Relaxed structures: TaWS2Te2

In TaWS2Te2, every W atom was replaced by Nb, Mo or Re. Each began in the structure of TaWS2Te2, and the atoms and the lattice relaxed within its symmetry.

TaNbS2Te2 (P3m1), relaxed in r2SCAN+D3(BJ) (VASP):
{"group": "P3m1", "cell": {"a": 3.5, "c": 26.108}, "sites": [["Nb", "1b", "1/3", "2/3", 0.6139], ["Nb", "1c", "2/3", "1/3", 0.395], ["S", "1b", "1/3", "2/3", 0.4482], ["S", "1c", "2/3", "1/3", 0.1957], ["S", "1c", "2/3", "1/3", 0.5574], ["S", "1c", "2/3", "1/3", 0.6719], ["Ta", "1b", "1/3", "2/3", 0.1415], ["Ta", "1c", "2/3", "1/3", 0.8628], ["Te", "1b", "1/3", "2/3", 0.3201], ["Te", "1b", "1/3", "2/3", 0.7907], ["Te", "1b", "1/3", "2/3", 0.9353], ["Te", "1c", "2/3", "1/3", 0.0676]]}

TaNbS2Te2 (P3m1), relaxed in rev-vdW-DF2 (VASP):
{"group": "P3m1", "cell": {"a": 3.488, "c": 26.1}, "sites": [["Nb", "1b", "1/3", "2/3", 0.614], ["Nb", "1c", "2/3", "1/3", 0.3948], ["S", "1b", "1/3", "2/3", 0.4487], ["S", "1c", "2/3", "1/3", 0.1966], ["S", "1c", "2/3", "1/3", 0.5569], ["S", "1c", "2/3", "1/3", 0.6726], ["Ta", "1b", "1/3", "2/3", 0.1416], ["Ta", "1c", "2/3", "1/3", 0.8629], ["Te", "1b", "1/3", "2/3", 0.3189], ["Te", "1b", "1/3", "2/3", 0.7894], ["Te", "1b", "1/3", "2/3", 0.9369], ["Te", "1c", "2/3", "1/3", 0.0667]]}

TaMoS2Te2 (P3m1), relaxed in r2SCAN+D3(BJ) (VASP):
{"group": "P3m1", "cell": {"a": 3.392, "c": 26.518}, "sites": [["Mo", "1b", "1/3", "2/3", 0.6127], ["Mo", "1c", "2/3", "1/3", 0.3899], ["S", "1b", "1/3", "2/3", 0.4441], ["S", "1c", "2/3", "1/3", 0.1992], ["S", "1c", "2/3", "1/3", 0.5566], ["S", "1c", "2/3", "1/3", 0.6689], ["Ta", "1b", "1/3", "2/3", 0.1439], ["Ta", "1c", "2/3", "1/3", 0.8653], ["Te", "1b", "1/3", "2/3", 0.3189], ["Te", "1b", "1/3", "2/3", 0.7912], ["Te", "1b", "1/3", "2/3", 0.9394], ["Te", "1c", "2/3", "1/3", 0.07]]}

TaMoS2Te2 (P3m1), relaxed in rev-vdW-DF2 (VASP):
{"group": "P3m1", "cell": {"a": 3.377, "c": 26.519}, "sites": [["Mo", "1b", "1/3", "2/3", 0.6124], ["Mo", "1c", "2/3", "1/3", 0.3895], ["S", "1b", "1/3", "2/3", 0.4444], ["S", "1c", "2/3", "1/3", 0.2004], ["S", "1c", "2/3", "1/3", 0.5557], ["S", "1c", "2/3", "1/3", 0.6692], ["Ta", "1b", "1/3", "2/3", 0.1442], ["Ta", "1c", "2/3", "1/3", 0.8659], ["Te", "1b", "1/3", "2/3", 0.3175], ["Te", "1b", "1/3", "2/3", 0.79], ["Te", "1b", "1/3", "2/3", 0.9419], ["Te", "1c", "2/3", "1/3", 0.0689]]}
